Relaxed structures: Cs2GeCl5Br

A uniaxial stress strained Cs2GeCl5Br along [110]. Positive strain is tensile. Indices refer to the conventional cell of the ordered crystal (I4mm). On the cubic axes of the simpler crystal in which Cl and Br aren't told apart, [110] is of the type <100>. The atoms and the rest of the lattice relaxed, so that the only stress is the imposed one.

Cs2GeCl5Br (I4mm), relaxed in vdW-DF2 (VASP):
{"group": "I4mm", "cell": {"a": 7.546, "c": 10.295}, "sites": [["Br", "2a", 0, 0, 0.4995], ["Cl", "2a", 0, 0, 0.9831], ["Cl", "8c", 0.2265, 0.2265, 0.7507], ["Cs", "4b", 0, 0.5, 0.0007], ["Ge", "2a", 0, 0, 0.7513]]}

Cs2GeCl5Br (I4mm), relaxed in HISS (our DFT code):
{"group": "I4mm", "cell": {"a": 7.454, "c": 10.358}, "sites": [["Br", "2a", 0, 0, 0.5133], ["Cl", "2a", 0, 0, 0.9714], ["Cl", "8c", 0.2174, 0.2174, 0.7506], ["Cs", "4b", 0, 0.5, 0.4997], ["Ge", "2a", 0, 0, 0.7514]]}

Cs2GeCl5Br (I4mm), relaxed in PBEsol+D3 (SIESTA):
{"group": "I4mm", "cell": {"a": 7.181, "c": 9.861}, "sites": [["Br", "2a", 0, 0, 0.497], ["Cl", "2a", 0, 0, 0.9874], ["Cl", "8c", 0.2312, 0.2312, 0.7505], ["Cs", "4b", 0, 0.5, 0.0004], ["Ge", "2a", 0, 0, 0.7508]]}

Cs2GeCl5Br (I4mm), -0.8% uniaxial strain along [110], relaxed in HSE06 (our DFT code):
{"group": "Fmm2", "cell": {"a": 10.579, "b": 10.689, "c": 10.51}, "sites": [["Br", "4a", 0, 0, 0.5148], ["Cl", "4a", 0, 0, 0.97], ["Cl", "8c", 0, 0.2162, 0.7506], ["Cl", "8d", 0.2181, 0, 0.7505], ["Cs", "8b", 0.25, 0.25, 0.4998], ["Ge", "4a", 0, 0, 0.7514]]}

Cs2GeCl5Br (I4mm), -0.8% uniaxial strain along [110], relaxed in PBEsol (our DFT code):
{"group": "Fmm2", "cell": {"a": 10.294, "b": 10.403, "c": 10.18}, "sites": [["Br", "4a", 0, 0, 0.5069], ["Cl", "4a", 0, 0, 0.9774], ["Cl", "8c", 0, 0.2228, 0.7506], ["Cl", "8d", 0.2248, 0, 0.7506], ["Cs", "8b", 0.25, 0.25, 0], ["Ge", "4a", 0, 0, 0.7512]]}

Cs2GeCl5Br (I4mm), -0.8% uniaxial strain along [110], relaxed in r2SCAN (our DFT code):
{"group": "Fmm2", "cell": {"a": 10.43, "b": 10.54, "c": 10.312}, "sites": [["Br", "4a", 0, 0, 0.5091], ["Cl", "4a", 0, 0, 0.975], ["Cl", "8c", 0, 0.2204, 0.7506], ["Cl", "8d", 0.2223, 0, 0.7506], ["Cs", "8b", 0.25, 0.25, 0], ["Ge", "4a", 0, 0, 0.7513]]}

Cs2GeCl5Br (I4mm), -0.8% uniaxial strain along [110], relaxed in vdW-DF2 (VASP):
{"group": "Fmm2", "cell": {"a": 10.583, "b": 10.695, "c": 10.334}, "sites": [["Br", "4a", 0, 0, 0.5003], ["Cl", "4a", 0, 0, 0.9823], ["Cl", "8c", 0, 0.2261, 0.7507], ["Cl", "8d", 0.228, 0, 0.7506], ["Cs", "8b", 0.25, 0.25, 0.0007], ["Ge", "4a", 0, 0, 0.7512]]}

Cs2GeCl5Br (I4mm), -0.8% uniaxial strain along [110], relaxed in HISS (our DFT code):
{"group": "Fmm2", "cell": {"a": 10.458, "b": 10.571, "c": 10.385}, "sites": [["Br", "4a", 0, 0, 0.5138], ["Cl", "4a", 0, 0, 0.9709], ["Cl", "8c", 0, 0.2169, 0.7506], ["Cl", "8d", 0.2188, 0, 0.7506], ["Cs", "8b", 0.25, 0.25, 0.4997], ["Ge", "4a", 0, 0, 0.7514]]}

Cs2GeCl5Br (I4mm), -0.8% uniaxial strain along [110], relaxed in PBEsol+D3 (SIESTA):
{"group": "Fmm2", "cell": {"a": 10.075, "b": 10.177, "c": 9.892}, "sites": [["Br", "4a", 0, 0, 0.4977], ["Cl", "4a", 0, 0, 0.9867], ["Cl", "8c", 0, 0.2308, 0.7505], ["Cl", "8d", 0.2327, 0, 0.7504], ["Cs", "8b", 0.25, 0.25, 0.0005], ["Ge", "4a", 0, 0, 0.7508]]}

Cs2GeCl5Br (I4mm), +0.8% uniaxial strain along [110], relaxed in HSE06 (our DFT code):
{"group": "Fmm2", "cell": {"a": 10.632, "b": 10.75, "c": 10.456}, "sites": [["Br", "4a", 0, 0, 0.4863], ["Cl", "4a", 0, 0, 0.0291], ["Cl", "8c", 0, 0.2152, 0.2494], ["Cl", "8d", 0.2171, 0, 0.2495], ["Cs", "8b", 0.25, 0.25, 0.0002], ["Ge", "4a", 0, 0, 0.2486]]}

Cs2GeCl5Br (I4mm), +0.8% uniaxial strain along [110], relaxed in PBEsol (our DFT code):
{"group": "Fmm2", "cell": {"a": 10.352, "b": 10.46, "c": 10.126}, "sites": [["Br", "4a", 0, 0, 0.4942], ["Cl", "4a", 0, 0, 0.0216], ["Cl", "8c", 0, 0.2218, 0.2494], ["Cl", "8d", 0.2237, 0, 0.2494], ["Cs", "8b", 0.25, 0.25, 0.5], ["Ge", "4a", 0, 0, 0.2488]]}

Cs2GeCl5Br (I4mm), +0.8% uniaxial strain along [110], relaxed in r2SCAN (our DFT code):
{"group": "Fmm2", "cell": {"a": 10.488, "b": 10.598, "c": 10.254}, "sites": [["Br", "4a", 0, 0, 0.4921], ["Cl", "4a", 0, 0, 0.0239], ["Cl", "8c", 0, 0.2193, 0.2494], ["Cl", "8d", 0.2212, 0, 0.2494], ["Cs", "8b", 0.25, 0.25, 0.5], ["Ge", "4a", 0, 0, 0.2487]]}

Cs2GeCl5Br (I4mm), +0.8% uniaxial strain along [110], relaxed in vdW-DF2 (VASP):
{"group": "Fmm2", "cell": {"a": 10.648, "b": 10.754, "c": 10.261}, "sites": [["Br", "4a", 0, 0, 0.5012], ["Cl", "4a", 0, 0, 0.0163], ["Cl", "8c", 0, 0.2251, 0.2493], ["Cl", "8d", 0.2268, 0, 0.2494], ["Cs", "8b", 0.25, 0.25, 0.4992], ["Ge", "4a", 0, 0, 0.2488]]}

Cs2GeCl5Br (I4mm), +0.8% uniaxial strain along [110], relaxed in HISS (our DFT code):
{"group": "Fmm2", "cell": {"a": 10.514, "b": 10.627, "c": 10.333}, "sites": [["Br", "4a", 0, 0, 0.4872], ["Cl", "4a", 0, 0, 0.0282], ["Cl", "8c", 0, 0.2159, 0.2494], ["Cl", "8d", 0.2178, 0, 0.2494], ["Cs", "8b", 0.25, 0.25, 0.0003], ["Ge", "4a", 0, 0, 0.2486]]}

Cs2GeCl5Br (I4mm), +0.8% uniaxial strain along [110], relaxed in PBEsol+D3 (SIESTA):
{"group": "Fmm2", "cell": {"a": 10.139, "b": 10.237, "c": 9.827}, "sites": [["Br", "4a", 0, 0, 0.5038], ["Cl", "4a", 0, 0, 0.0119], ["Cl", "8c", 0, 0.2296, 0.2495], ["Cl", "8d", 0.2314, 0, 0.2496], ["Cs", "8b", 0.25, 0.25, 0.4995], ["Ge", "4a", 0, 0, 0.2492]]}

Cs2GeCl5Br (I4mm), +1.6% uniaxial strain along [110], relaxed in HSE06 (our DFT code):
{"group": "Fmm2", "cell": {"a": 10.605, "b": 10.835, "c": 10.429}, "sites": [["Br", "4a", 0, 0, 0.4869], ["Cl", "4a", 0, 0, 0.0286], ["Cl", "8c", 0, 0.2137, 0.2494], ["Cl", "8d", 0.2176, 0, 0.2495], ["Cs", "8b", 0.25, 0.25, 0.0002], ["Ge", "4a", 0, 0, 0.2486]]}

Cs2GeCl5Br (I4mm), +1.6% uniaxial strain along [110], relaxed in PBEsol (our DFT code):
{"group": "Fmm2", "cell": {"a": 10.327, "b": 10.543, "c": 10.1}, "sites": [["Br", "4a", 0, 0, 0.4947], ["Cl", "4a", 0, 0, 0.0211], ["Cl", "8c", 0, 0.2203, 0.2493], ["Cl", "8d", 0.2241, 0, 0.2494], ["Cs", "8b", 0.25, 0.25, 0.5], ["Ge", "4a", 0, 0, 0.2488]]}

Cs2GeCl5Br (I4mm), +1.6% uniaxial strain along [110], relaxed in r2SCAN (our DFT code):
{"group": "Fmm2", "cell": {"a": 10.464, "b": 10.682, "c": 10.227}, "sites": [["Br", "4a", 0, 0, 0.4926], ["Cl", "4a", 0, 0, 0.0234], ["Cl", "8c", 0, 0.2179, 0.2493], ["Cl", "8d", 0.2216, 0, 0.2494], ["Cs", "8b", 0.25, 0.25, 0.4999], ["Ge", "4a", 0, 0, 0.2487]]}

Cs2GeCl5Br (I4mm), +1.6% uniaxial strain along [110], relaxed in vdW-DF2 (VASP):
{"group": "Fmm2", "cell": {"a": 10.626, "b": 10.839, "c": 10.226}, "sites": [["Br", "4a", 0, 0, 0.502], ["Cl", "4a", 0, 0, 0.0156], ["Cl", "8c", 0, 0.2236, 0.2492], ["Cl", "8d", 0.2271, 0, 0.2494], ["Cs", "8b", 0.25, 0.25, 0.4992], ["Ge", "4a", 0, 0, 0.2488]]}

Cs2GeCl5Br (I4mm), +1.6% uniaxial strain along [110], relaxed in HISS (our DFT code):
{"group": "Fmm2", "cell": {"a": 10.487, "b": 10.711, "c": 10.31}, "sites": [["Br", "4a", 0, 0, 0.4876], ["Cl", "4a", 0, 0, 0.0278], ["Cl", "8c", 0, 0.2144, 0.2494], ["Cl", "8d", 0.2182, 0, 0.2494], ["Cs", "8b", 0.25, 0.25, 0.0003], ["Ge", "4a", 0, 0, 0.2486]]}

Cs2GeCl5Br (I4mm), +1.6% uniaxial strain along [110], relaxed in PBEsol+D3 (SIESTA):
{"group": "Fmm2", "cell": {"a": 10.125, "b": 10.318, "c": 9.791}, "sites": [["Br", "4a", 0, 0, 0.5047], ["Cl", "4a", 0, 0, 0.0111], ["Cl", "8c", 0, 0.228, 0.2494], ["Cl", "8d", 0.2316, 0, 0.2497], ["Cs", "8b", 0.25, 0.25, 0.4995], ["Ge", "4a", 0, 0, 0.2492]]}

Cs2GeCl5Br (I4mm), +1.6% uniaxial strain along [110], other dimensions held, relaxed in HSE06 (our DFT code):
{"group": "Fmm2", "cell": {"a": 10.664, "b": 10.835, "c": 10.485}, "sites": [["Br", "4a", 0, 0, 0.4857], ["Cl", "4a", 0, 0, 0.0296], ["Cl", "8c", 0, 0.2136, 0.2494], ["Cl", "8d", 0.2165, 0, 0.2494], ["Cs", "8b", 0.25, 0.25, 0.0003], ["Ge", "4a", 0, 0, 0.2486]]}

Cs2GeCl5Br (I4mm), +1.6% uniaxial strain along [110], other dimensions held, relaxed in PBEsol (our DFT code):
{"group": "Fmm2", "cell": {"a": 10.377, "b": 10.543, "c": 10.151}, "sites": [["Br", "4a", 0, 0, 0.4936], ["Cl", "4a", 0, 0, 0.0222], ["Cl", "8c", 0, 0.2202, 0.2493], ["Cl", "8d", 0.2231, 0, 0.2494], ["Cs", "8b", 0.25, 0.25, 0.0001], ["Ge", "4a", 0, 0, 0.2488]]}

Cs2GeCl5Br (I4mm), +1.6% uniaxial strain along [110], other dimensions held, relaxed in r2SCAN (our DFT code):
{"group": "Fmm2", "cell": {"a": 10.514, "b": 10.682, "c": 10.282}, "sites": [["Br", "4a", 0, 0, 0.4914], ["Cl", "4a", 0, 0, 0.0245], ["Cl", "8c", 0, 0.2178, 0.2493], ["Cl", "8d", 0.2206, 0, 0.2494], ["Cs", "8b", 0.25, 0.25, 0], ["Ge", "4a", 0, 0, 0.2486]]}

Cs2GeCl5Br (I4mm), +1.6% uniaxial strain along [110], other dimensions held, relaxed in vdW-DF2 (VASP):
{"group": "Fmm2", "cell": {"a": 10.669, "b": 10.839, "c": 10.294}, "sites": [["Br", "4a", 0, 0, 0.5007], ["Cl", "4a", 0, 0, 0.0169], ["Cl", "8c", 0, 0.2235, 0.2492], ["Cl", "8d", 0.2263, 0, 0.2494], ["Cs", "8b", 0.25, 0.25, 0.4993], ["Ge", "4a", 0, 0, 0.2487]]}

Cs2GeCl5Br (I4mm), +1.6% uniaxial strain along [110], other dimensions held, relaxed in HISS (our DFT code):
{"group": "Fmm2", "cell": {"a": 10.542, "b": 10.711, "c": 10.359}, "sites": [["Br", "4a", 0, 0, 0.4866], ["Cl", "4a", 0, 0, 0.0287], ["Cl", "8c", 0, 0.2143, 0.2493], ["Cl", "8d", 0.2172, 0, 0.2494], ["Cs", "8b", 0.25, 0.25, 0.0004], ["Ge", "4a", 0, 0, 0.2486]]}

Cs2GeCl5Br (I4mm), +1.6% uniaxial strain along [110], other dimensions held, relaxed in PBEsol+D3 (SIESTA):
{"group": "Fmm2", "cell": {"a": 10.156, "b": 10.318, "c": 9.861}, "sites": [["Br", "4a", 0, 0, 0.5031], ["Cl", "4a", 0, 0, 0.0126], ["Cl", "8c", 0, 0.228, 0.2494], ["Cl", "8d", 0.231, 0, 0.2496], ["Cs", "8b", 0.25, 0.25, 0.4996], ["Ge", "4a", 0, 0, 0.2492]]}
